Hf2TiVSi4 (Pmm2)

The starting structure is that of TiSi (Pmm2), with 1/2 of the Ti replaced by Hf and 1/4 of the Ti replaced by V in one ordered arrangement.

Method
We optimised the atoms and lattice with plane-wave PBE in VASP, keeping the symmetry. For comparison we relaxed it with the machine-learned potential MACE-MPA-0, r2SCAN (our DFT code) and PBEsol (our DFT code).

Computing times, on virtual CPUs of a shared Intel Xeon (Granite Rapids) server
Method | k-points | One run
PBE (VASP) | 11×5×8 | not given
PBEsol (our DFT code) | 11×5×8 | 1.9 min on 1 CPU
r2SCAN (our DFT code) | 11×5×8 | 2 min on 2 CPUs
MACE-MPA-0 | n/a | under 1 s on 1 CPU
One run is the wall time to compute the 8-atom cell from scratch, at fixed geometry with those k-points, plus any analysis of its bands, orbitals and charges, which differs between methods.

A machine-learned potential finds that this structure, once disturbed, distorts and gains at least 238 meV per atom. The density of states is a broadened average over interpolated bands, and can be 20% or more from the value at the Fermi level itself.

Structure
data_Hf2TiVSi4
_symmetry_space_group_name_H-M 'Pmm2'
_symmetry_Int_Tables_number 25
_cell_length_a 3.629
_cell_length_b 7.639
_cell_length_c 4.607
_cell_angle_alpha 90
_cell_angle_beta 90
_cell_angle_gamma 90
loop_
_atom_site_label
_atom_site_fract_x
_atom_site_fract_y
_atom_site_fract_z
Si1 0 0.2438 0.5341
Si2 0.5 0.2496 0.1158
Ti1 0.5 0.5 0.5559
V1 0.5 0 0.5033
Hf1 0 0.5 0.0504
Hf2 0 0 0.9965

Stability
At 0 K, MACE-MPA-0 finds it unstable, with imaginary vibration at the zone centre (down to 47i cm⁻¹).

Properties
Method | Formation energy (eV/atom) | Volume per atom (Å³) | Density of states at E_F (states/eV per atom)
PBE | −0.392 | 15.96 | 0.65
MACE-MPA-0 | −0.409 | 16.05 | n/a
r2SCAN | −0.394 | 15.82 | 0.55
PBEsol | −0.468 | 15.38 | 0.62

It has no band gap in PBE, and the states at the Fermi level are mainly V d, Ti d and Hf d.